Relaxed structures: SnPtTe4

Biaxial strain was applied to a sheet of SnPtTe4 in its plane. Positive strain is tensile. Only the atoms relaxed in the strained cells.

A sheet of SnPtTe4, +1.2% biaxial strain in its plane, relaxed in PBEsol (VASP):
6
Lattice="7.0566 0 0 0 4.0476 0 0 0 16.2489" pbc="T T F"
Te 2.164 0 6.499
Te 6.073 2.024 6.656
Pt 0.016 0 8.124
Sn 3.544 2.024 8.124
Te 1.015 2.024 9.593
Te 4.924 0 9.75

A sheet of SnPtTe4, +2.4% biaxial strain in its plane, relaxed in PBEsol (VASP):
6
Lattice="7.1403 0 0 0 4.0956 0 0 0 16.2489" pbc="T T F"
Te 2.19 0 6.522
Te 6.148 2.048 6.678
Pt 0.016 0 8.124
Sn 3.586 2.048 8.124
Te 1.024 2.048 9.571
Te 4.983 0 9.727

A sheet of SnPtTe4, +3.6% biaxial strain in its plane, relaxed in PBEsol (VASP):
6
Lattice="7.224 0 0 0 4.1436 0 0 0 16.2489" pbc="T T F"
Te 2.213 0 6.544
Te 6.226 2.072 6.696
Pt 0.016 0 8.124
Sn 3.628 2.072 8.124
Te 1.03 2.072 9.553
Te 5.043 0 9.705
